Relaxed structures: Sc3AlN4

Shear strain was applied to Sc3AlN4 between [100] and [010]. The strain is the decrease of the right angle between them, in hundredths of a radian. Indices refer to the conventional cell of the ordered crystal (C2/m). On the cubic axes of the simpler crystal in which Al and Sc aren't told apart, [010] is of the type <110> and [100] is of the type <332>. Only the atoms relaxed in the strained cells.

Sc3AlN4 (C2/m), +2.25% shear strain between [100] and [010], relaxed in PBE:
{"group": "P-1", "cell": {"a": 3.12, "b": 5.362, "c": 5.427, "alpha": 99.12, "beta": 90.21, "gamma": 105.62}, "sites": [["Al", "1f", 0.5, 0, 0.5], ["N", "2i", 0.1225, 0.2354, 0.3836], ["N", "2i", 0.3768, 0.752, 0.132], ["Sc", "1a", 0, 0, 0], ["Sc", "2i", 0.2492, 0.5009, 0.7471]]}

Sc3AlN4 (C2/m), +4.5% shear strain between [100] and [010], relaxed in PBE:
{"group": "P-1", "cell": {"a": 3.121, "b": 5.329, "c": 5.427, "alpha": 99.12, "beta": 90.43, "gamma": 104.43}, "sites": [["Al", "1f", 0.5, 0, 0.5], ["N", "2i", 0.1273, 0.2356, 0.3836], ["N", "2i", 0.3776, 0.752, 0.132], ["Sc", "1a", 0, 0, 0], ["Sc", "2i", 0.248, 0.501, 0.747]]}

Sc3AlN4 (C2/m), +6.75% shear strain between [100] and [010], relaxed in PBE:
{"group": "P-1", "cell": {"a": 3.122, "b": 5.297, "c": 5.427, "alpha": 99.11, "beta": 90.64, "gamma": 103.23}, "sites": [["Al", "1f", 0.5, 0, 0.5], ["N", "2i", 0.1322, 0.236, 0.3836], ["N", "2i", 0.3784, 0.752, 0.132], ["Sc", "1a", 0, 0, 0], ["Sc", "2i", 0.2469, 0.5011, 0.7469]]}
